Relaxed structures: BaSrZrTiO6

Biaxial strain was applied to BaSrZrTiO6 in the (001) plane. Positive strain is tensile. The atoms and the rest of the lattice relaxed, so that the only stress is the imposed one.

BaSrZrTiO6 (F-43m), relaxed in optB88-vdW (VASP):
{"group": "F-43m", "cell": {"a": 8.151}, "sites": [["Ba", "4a", 0, 0, 0], ["O", "24g", 0.0072, 0.25, 0.25], ["Sr", "4b", 0, 0, 0.5], ["Ti", "4c", 0.25, 0.25, 0.25], ["Zr", "4d", 0.25, 0.25, 0.75]]}

BaSrZrTiO6 (F-43m), -2% biaxial strain in the (001) plane, relaxed in r2SCAN (VASP):
{"group": "I-4m2", "cell": {"a": 5.633, "c": 8.231}, "sites": [["Ba", "2d", 0, 0.5, 0.75], ["O", "4e", 0, 0, 0.2563], ["O", "8g", 0.2423, 0.2423, 0.5], ["Sr", "2c", 0, 0.5, 0.25], ["Ti", "2b", 0, 0, 0.5], ["Zr", "2a", 0, 0, 0]]}

BaSrZrTiO6 (F-43m), -2% biaxial strain in the (001) plane, relaxed in PBE (ABINIT):
{"group": "I-4m2", "cell": {"a": 5.664, "c": 8.279}, "sites": [["Ba", "2a", 0, 0, 0], ["O", "4f", 0, 0.5, 0.5063], ["O", "8h", 0.2421, 0.2579, 0.75], ["Sr", "2b", 0, 0, 0.5], ["Ti", "2d", 0, 0.5, 0.75], ["Zr", "2c", 0, 0.5, 0.25]]}

BaSrZrTiO6 (F-43m), -1% biaxial strain in the (001) plane, relaxed in r2SCAN (VASP):
{"group": "I-4m2", "cell": {"a": 5.691, "c": 8.179}, "sites": [["Ba", "2b", 0, 0, 0.5], ["O", "4f", 0, 0.5, 0.0068], ["O", "8h", 0.2425, 0.2575, 0.25], ["Sr", "2a", 0, 0, 0], ["Ti", "2c", 0, 0.5, 0.25], ["Zr", "2d", 0, 0.5, 0.75]]}

BaSrZrTiO6 (F-43m), -1% biaxial strain in the (001) plane, relaxed in PBE (ABINIT):
{"group": "I-4m2", "cell": {"a": 5.722, "c": 8.225}, "sites": [["Ba", "2a", 0, 0, 0], ["O", "4f", 0, 0.5, 0.5068], ["O", "8h", 0.2424, 0.2576, 0.75], ["Sr", "2b", 0, 0, 0.5], ["Ti", "2d", 0, 0.5, 0.75], ["Zr", "2c", 0, 0.5, 0.25]]}

BaSrZrTiO6 (F-43m), +1% biaxial strain in the (001) plane, relaxed in r2SCAN (VASP):
{"group": "I-4m2", "cell": {"a": 5.806, "c": 8.083}, "sites": [["Ba", "2c", 0, 0.5, 0.25], ["O", "4e", 0, 0, 0.2577], ["O", "8g", 0.2431, 0.2431, 0.5], ["Sr", "2d", 0, 0.5, 0.75], ["Ti", "2b", 0, 0, 0.5], ["Zr", "2a", 0, 0, 0]]}

BaSrZrTiO6 (F-43m), +1% biaxial strain in the (001) plane, relaxed in PBE (ABINIT):
{"group": "I-4m2", "cell": {"a": 5.838, "c": 8.127}, "sites": [["Ba", "2a", 0, 0, 0], ["O", "4f", 0, 0.5, 0.5078], ["O", "8h", 0.2431, 0.2569, 0.75], ["Sr", "2b", 0, 0, 0.5], ["Ti", "2d", 0, 0.5, 0.75], ["Zr", "2c", 0, 0.5, 0.25]]}

BaSrZrTiO6 (F-43m), +2% biaxial strain in the (001) plane, relaxed in r2SCAN (VASP):
{"group": "I-4m2", "cell": {"a": 5.863, "c": 8.04}, "sites": [["Ba", "2c", 0, 0.5, 0.25], ["O", "4e", 0, 0, 0.2581], ["O", "8g", 0.2434, 0.2434, 0.5], ["Sr", "2d", 0, 0.5, 0.75], ["Ti", "2b", 0, 0, 0.5], ["Zr", "2a", 0, 0, 0]]}

BaSrZrTiO6 (F-43m), +2% biaxial strain in the (001) plane, relaxed in PBE (ABINIT):
{"group": "I-4m2", "cell": {"a": 5.896, "c": 8.083}, "sites": [["Ba", "2a", 0, 0, 0], ["O", "4f", 0, 0.5, 0.5083], ["O", "8h", 0.2435, 0.2565, 0.75], ["Sr", "2b", 0, 0, 0.5], ["Ti", "2d", 0, 0.5, 0.75], ["Zr", "2c", 0, 0.5, 0.25]]}

BaSrZrTiO6 (F-43m), +2% biaxial strain in the (001) plane, relaxed in optB88-vdW (VASP):
{"group": "I-4m2", "cell": {"a": 5.879, "c": 8.062}, "sites": [["Ba", "2a", 0, 0, 0], ["O", "4f", 0, 0.5, 0.5081], ["O", "8h", 0.2435, 0.2565, 0.75], ["Sr", "2b", 0, 0, 0.5], ["Ti", "2d", 0, 0.5, 0.75], ["Zr", "2c", 0, 0.5, 0.25]]}

BaSrZrTiO6 (F-43m), +2% biaxial strain in the (001) plane, other dimensions held, relaxed in r2SCAN (VASP):
{"group": "I-4m2", "cell": {"a": 5.863, "c": 8.129}, "sites": [["Ba", "2c", 0, 0.5, 0.25], ["O", "4e", 0, 0, 0.2578], ["O", "8g", 0.2433, 0.2433, 0.5], ["Sr", "2d", 0, 0.5, 0.75], ["Ti", "2b", 0, 0, 0.5], ["Zr", "2a", 0, 0, 0]]}

BaSrZrTiO6 (F-43m), +2% biaxial strain in the (001) plane, other dimensions held, relaxed in PBE (ABINIT):
{"group": "I-4m2", "cell": {"a": 5.896, "c": 8.174}, "sites": [["Ba", "2a", 0, 0, 0], ["O", "4f", 0, 0.5, 0.508], ["O", "8h", 0.2433, 0.2567, 0.75], ["Sr", "2b", 0, 0, 0.5], ["Ti", "2d", 0, 0.5, 0.75], ["Zr", "2c", 0, 0.5, 0.25]]}
